Relaxed structures: KBr3

In KBr3, one Br atom in 24 (2-fold site) was replaced by Cl, Se or Te. All runs used one cell of 32 atoms, in which the atoms and the lattice relaxed.

KBr3 (R-3m), relaxed in vdW-DF3-opt2 (Quantum ESPRESSO):
{"group": "R-3m", "cell": {"a": 5.098, "c": 23.742}, "sites": [["Br", "3b", 0, 0, 0.5], ["Br", "6c", 0, 0, 0.3917], ["K", "3a", 0, 0, 0]]}

KBr3 (R-3m), relaxed in r2SCAN+rVV10 (our DFT code):
{"group": "R-3m", "cell": {"a": 5.157, "c": 23.472}, "sites": [["Br", "3b", 0, 0, 0.5], ["Br", "6c", 0, 0, 0.3912], ["K", "3a", 0, 0, 0]]}

KBr3 (R-3m), relaxed in LDA (CP2K):
{"group": "R-3m", "cell": {"a": 5.183, "c": 22.479}, "sites": [["Br", "3b", 0, 0, 0.5], ["Br", "6c", 0, 0, 0.3857], ["K", "3a", 0, 0, 0]]}

Cl substituting for Br (2-fold site) in KBr3 (R-3m), 1 in 24, relaxed in r2SCAN (our DFT code):
{"group": "R-3m", "cell": {"a": 10.581, "c": 46.478}, "sites": [["Br", "3a", 0, 0, 0], ["Br", "6c", 0, 0, 0.0551], ["Br", "6c", 0, 0, 0.4473], ["Br", "9d", 0, 0.5, 0.5], ["Br", "9e", 0, 0.5, 0], ["Br", "18h", 0.0021, 0.5011, 0.445], ["Br", "18h", 0.0031, 0.5016, 0.0551], ["Cl", "3b", 0, 0, 0.5], ["K", "6c", 0, 0, 0.2511], ["K", "18h", 0.0003, 0.5002, 0.2491]]}

Cl substituting for Br (2-fold site) in KBr3 (R-3m), 1 in 24, relaxed in PBEsol (our DFT code):
{"group": "R-3m", "cell": {"a": 10.627, "c": 45.232}, "sites": [["Br", "3a", 0, 0, 0], ["Br", "6c", 0, 0, 0.0562], ["Br", "6c", 0, 0, 0.4463], ["Br", "9d", 0, 0.5, 0.5], ["Br", "9e", 0, 0.5, 0], ["Br", "18h", 0.0015, 0.5007, 0.4438], ["Br", "18h", 0.0025, 0.5012, 0.0562], ["Cl", "3b", 0, 0, 0.5], ["K", "6c", 0, 0, 0.2508], ["K", "18h", 0.0005, 0.5002, 0.2492]]}

Cl substituting for Br (2-fold site) in KBr3 (R-3m), 1 in 24, relaxed in vdW-DF3-opt2 (Quantum ESPRESSO):
{"group": "R-3m", "cell": {"a": 10.218, "c": 47.228}, "sites": [["Br", "3b", 0, 0, 0.5], ["Br", "6c", 0, 0, 0.0521], ["Br", "6c", 0, 0, 0.4455], ["Br", "9d", 0, 0.5, 0.5], ["Br", "9e", 0, 0.5, 0], ["Br", "18h", 0.0043, 0.5022, 0.9456], ["Br", "18h", 0.0049, 0.5025, 0.5545], ["Cl", "3a", 0, 0, 0], ["K", "6c", 0, 0, 0.2479], ["K", "18h", 0, 0.5, 0.7489]]}

Cl substituting for Br (2-fold site) in KBr3 (R-3m), 1 in 24, relaxed in r2SCAN+rVV10 (our DFT code):
{"group": "R-3m", "cell": {"a": 10.335, "c": 46.693}, "sites": [["Br", "3b", 0, 0, 0.5], ["Br", "6c", 0, 0, 0.0523], ["Br", "6c", 0, 0, 0.4453], ["Br", "9d", 0, 0.5, 0.5], ["Br", "9e", 0, 0.5, 0], ["Br", "18h", 0.0044, 0.5022, 0.9453], ["Br", "18h", 0.0051, 0.5026, 0.5547], ["Cl", "3a", 0, 0, 0], ["K", "6c", 0, 0, 0.2479], ["K", "18h", 0.0001, 0.5001, 0.2512]]}

Cl substituting for Br (2-fold site) in KBr3 (R-3m), 1 in 24, relaxed in HSE06 (our DFT code):
{"group": "R-3m", "cell": {"a": 10.701, "c": 46.474}, "sites": [["Br", "3a", 0, 0, 0], ["Br", "6c", 0, 0, 0.0546], ["Br", "6c", 0, 0, 0.4479], ["Br", "9d", 0, 0.5, 0.5], ["Br", "9e", 0, 0.5, 0], ["Br", "18h", 0.0015, 0.5008, 0.4455], ["Br", "18h", 0.0025, 0.5013, 0.0546], ["Cl", "3b", 0, 0, 0.5], ["K", "6c", 0, 0, 0.2508], ["K", "18h", 0.0005, 0.5002, 0.2492]]}

Cl substituting for Br (2-fold site) in KBr3 (R-3m), 1 in 24, relaxed in LDA (CP2K):
{"group": "R-3m", "cell": {"a": 10.374, "c": 44.681}, "sites": [["Br", "3b", 0, 0, 0.5], ["Br", "6c", 0, 0, 0.0546], ["Br", "6c", 0, 0, 0.4425], ["Br", "9d", 0, 0.5, 0.5], ["Br", "9e", 0, 0.5, 0], ["Br", "18h", 0.0059, 0.503, 0.9426], ["Br", "18h", 0.0069, 0.5035, 0.5575], ["Cl", "3a", 0, 0, 0], ["K", "6c", 0, 0, 0.2465], ["K", "18h", 0.0006, 0.5003, 0.2518]]}

Se substituting for Br (2-fold site) in KBr3 (R-3m), 1 in 24, spin-polarized, relaxed in r2SCAN (our DFT code):
{"group": "R-3m", "cell": {"a": 10.55, "c": 46.817}, "sites": [["Br", "3a", 0, 0, 0], ["Br", "6c", 0, 0, 0.0547], ["Br", "6c", 0, 0, 0.4454], ["Br", "9d", 0, 0.5, 0.5], ["Br", "9e", 0, 0.5, 0], ["Br", "18h", 0.0025, 0.5013, 0.5547], ["Br", "18h", 0.0033, 0.5016, 0.9453], ["K", "6c", 0, 0, 0.2487], ["K", "18h", 0.0012, 0.5006, 0.2506], ["Se", "3b", 0, 0, 0.5]]}

Se substituting for Br (2-fold site) in KBr3 (R-3m), 1 in 24, spin-polarized, relaxed in PBEsol (our DFT code):
{"group": "R-3m", "cell": {"a": 10.609, "c": 45.51}, "sites": [["Br", "3a", 0, 0, 0], ["Br", "6c", 0, 0, 0.0559], ["Br", "6c", 0, 0, 0.4443], ["Br", "9d", 0, 0.5, 0.5], ["Br", "9e", 0, 0.5, 0], ["Br", "18h", 0.0017, 0.5008, 0.5559], ["Br", "18h", 0.0024, 0.5012, 0.9441], ["K", "6c", 0, 0, 0.249], ["K", "18h", 0.0009, 0.5004, 0.2505], ["Se", "3b", 0, 0, 0.5]]}

Se substituting for Br (2-fold site) in KBr3 (R-3m), 1 in 24, spin-polarized, relaxed in r2SCAN+rVV10 (our DFT code):
{"group": "R-3m", "cell": {"a": 10.278, "c": 47.117}, "sites": [["Br", "3a", 0, 0, 0], ["Br", "6c", 0, 0, 0.0542], ["Br", "6c", 0, 0, 0.4458], ["Br", "9d", 0, 0.5, 0.5], ["Br", "9e", 0, 0.5, 0], ["Br", "18h", 0.0059, 0.503, 0.5542], ["Br", "18h", 0.0068, 0.5034, 0.9458], ["K", "6c", 0, 0, 0.2472], ["K", "18h", 0.0023, 0.5012, 0.2511], ["Se", "3b", 0, 0, 0.5]]}

Se substituting for Br (2-fold site) in KBr3 (R-3m), 1 in 24, spin-polarized, relaxed in HSE06 (our DFT code):
{"group": "R-3m", "cell": {"a": 10.679, "c": 46.797}, "sites": [["Br", "3a", 0, 0, 0], ["Br", "6c", 0, 0, 0.0542], ["Br", "6c", 0, 0, 0.4457], ["Br", "9d", 0, 0.5, 0.5], ["Br", "9e", 0, 0.5, 0], ["Br", "18h", 0.0011, 0.5006, 0.5542], ["Br", "18h", 0.0017, 0.5009, 0.9458], ["K", "6c", 0, 0, 0.2494], ["K", "18h", 0.0007, 0.5003, 0.2504], ["Se", "3b", 0, 0, 0.5]]}

Se substituting for Br (2-fold site) in KBr3 (R-3m), 1 in 24, spin-polarized, relaxed in LDA (CP2K):
{"group": "R-3m", "cell": {"a": 10.34, "c": 45.039}, "sites": [["Br", "3a", 0, 0, 0], ["Br", "6c", 0, 0, 0.057], ["Br", "6c", 0, 0, 0.4436], ["Br", "9d", 0, 0.5, 0.5], ["Br", "9e", 0, 0.5, 0], ["Br", "18h", 0.0052, 0.5026, 0.557], ["Br", "18h", 0.006, 0.503, 0.943], ["K", "6c", 0, 0, 0.2471], ["K", "18h", 0.0026, 0.5013, 0.2511], ["Se", "3b", 0, 0, 0.5]]}

Te substituting for Br (2-fold site) in KBr3 (R-3m), 1 in 24, spin-polarized, relaxed in r2SCAN (our DFT code):
{"group": "R-3m", "cell": {"a": 10.523, "c": 47.15}, "sites": [["Br", "3b", 0, 0, 0.5], ["Br", "6c", 0, 0, 0.058], ["Br", "6c", 0, 0, 0.4458], ["Br", "9d", 0, 0.5, 0.5], ["Br", "9e", 0, 0.5, 0], ["Br", "18h", 0.0073, 0.5036, 0.0543], ["Br", "18h", 0.0102, 0.5051, 0.4457], ["K", "6c", 0, 0, 0.2538], ["K", "18h", 0.0013, 0.5007, 0.7522], ["Te", "3a", 0, 0, 0]]}

Te substituting for Br (2-fold site) in KBr3 (R-3m), 1 in 24, spin-polarized, relaxed in PBEsol (our DFT code):
{"group": "R-3m", "cell": {"a": 10.594, "c": 45.824}, "sites": [["Br", "3b", 0, 0, 0.5], ["Br", "6c", 0, 0, 0.0592], ["Br", "6c", 0, 0, 0.4445], ["Br", "9d", 0, 0.5, 0.5], ["Br", "9e", 0, 0.5, 0], ["Br", "18h", 0.0051, 0.5025, 0.0555], ["Br", "18h", 0.0077, 0.5039, 0.4445], ["K", "6c", 0, 0, 0.253], ["K", "18h", 0.0007, 0.5003, 0.752], ["Te", "3a", 0, 0, 0]]}

Te substituting for Br (2-fold site) in KBr3 (R-3m), 1 in 24, spin-polarized, relaxed in r2SCAN+rVV10 (our DFT code):
{"group": "R-3m", "cell": {"a": 10.11, "c": 47.005}, "sites": [["Br", "3b", 0, 0, 0.5], ["Br", "6c", 0, 0, 0.058], ["Br", "6c", 0, 0, 0.4459], ["Br", "9d", 0, 0.5, 0.5], ["Br", "9e", 0, 0.5, 0], ["Br", "18h", 0.0341, 0.5171, 0.054], ["Br", "18h", 0.0443, 0.5222, 0.4462], ["K", "6c", 0, 0, 0.2682], ["K", "18h", 0.0112, 0.5056, 0.7574], ["Te", "3a", 0, 0, 0]]}

Te substituting for Br (2-fold site) in KBr3 (R-3m), 1 in 24, spin-polarized, relaxed in HSE06 (our DFT code):
{"group": "R-3m", "cell": {"a": 10.666, "c": 47.134}, "sites": [["Br", "3a", 0, 0, 0], ["Br", "6c", 0, 0, 0.0538], ["Br", "6c", 0, 0, 0.4424], ["Br", "9d", 0, 0.5, 0.5], ["Br", "9e", 0, 0.5, 0], ["Br", "18h", 0.0037, 0.5019, 0.5539], ["Br", "18h", 0.0063, 0.5032, 0.9462], ["K", "6c", 0, 0, 0.248], ["K", "18h", 0.0003, 0.5001, 0.2517], ["Te", "3b", 0, 0, 0.5]]}

Te substituting for Br (2-fold site) in KBr3 (R-3m), 1 in 24, spin-polarized, relaxed in LDA (CP2K):
{"group": "R-3m", "cell": {"a": 10.277, "c": 45.373}, "sites": [["Br", "3a", 0, 0, 0], ["Br", "6c", 0, 0, 0.0566], ["Br", "6c", 0, 0, 0.4399], ["Br", "9d", 0, 0.5, 0.5], ["Br", "9e", 0, 0.5, 0], ["Br", "18h", 0.0133, 0.5067, 0.5566], ["Br", "18h", 0.0178, 0.5089, 0.9435], ["K", "6c", 0, 0, 0.2421], ["K", "18h", 0.0042, 0.5021, 0.2537], ["Te", "3b", 0, 0, 0.5]]}
